Orthorhombic Mg4H5F3 from first principles

Mg4H5F3 was built from MgF2 (P42/mnm) by replacing 62.5% of the F by H in an ordered pattern.

PBEsol: plane-wave DFT (VASP), gave the structure
HSE06@PBE: hybrid DFT (GPAW), at the PBEsol geometry
GLLB-SC: DFT with a model potential (GPAW), at the PBEsol geometry

Computing times, on virtual CPUs of a shared server
Method | k-points | One run
PBEsol (VASP) | 6×6×6 | not given
GLLB-SC (GPAW) | 6×6×6 | 2 min on 2 CPUs
HSE06@PBE (GPAW) | 3×3×3 | 2.7 min on 2 CPUs
One run is the wall time to compute the 12-atom cell from scratch, at fixed geometry with those k-points, plus any analysis of its bands, orbitals and charges, which differs between methods.

The HSE06@PBE k-mesh misses a band edge, which was reached by a step of 0.46 eV along the PBEsol bands. The thermal expansion is from quasi-harmonic theory to first order, for the perfect crystal. Against 85 measured crystals, PBEsol's mean coefficient was typically 8% off in insulators and 12% in metals, mostly too low, and one time in ten a quarter off or more. The phonons were computed in supercells, with k-meshes of their own.

Band gap (eV): PBEsol gives 4.18, HSE06@PBE gives 5.63, GLLB-SC gives 8.26
Formation energy (eV/atom): PBEsol gives −1.447
Volume per atom (Å³): PBEsol gives 10.44
Mean linear thermal expansion coefficient at 300 K (10⁻⁶/K): PBEsol gives 8.22

In PBEsol the gap is nearly direct in this ordered cell; the valence edge is mainly H s; the conduction edge is mainly Mg s.

At 0 K, PBEsol finds no imaginary vibration at the zone centre. Its PBEsol energy of mixing from MgF2 and MgH2 in the P42/mnm structure is +24 meV/atom.

Orthorhombic, Imm2 (No. 44), with a = 6.058 Å, b = 6.340 Å, c = 6.521 Å
F 2a (0, 0, 0.301), 2a (0, 0, 0.696), 2b (0, 1/2, 0.199)
H 2b (1/2, 0, 0.303), 8e (0.250, 0.195, 0.001)
Mg 4c (0.252, 0, 0.498), 2a (0, 0, 0.999), 2b (1/2, 0, 0.004)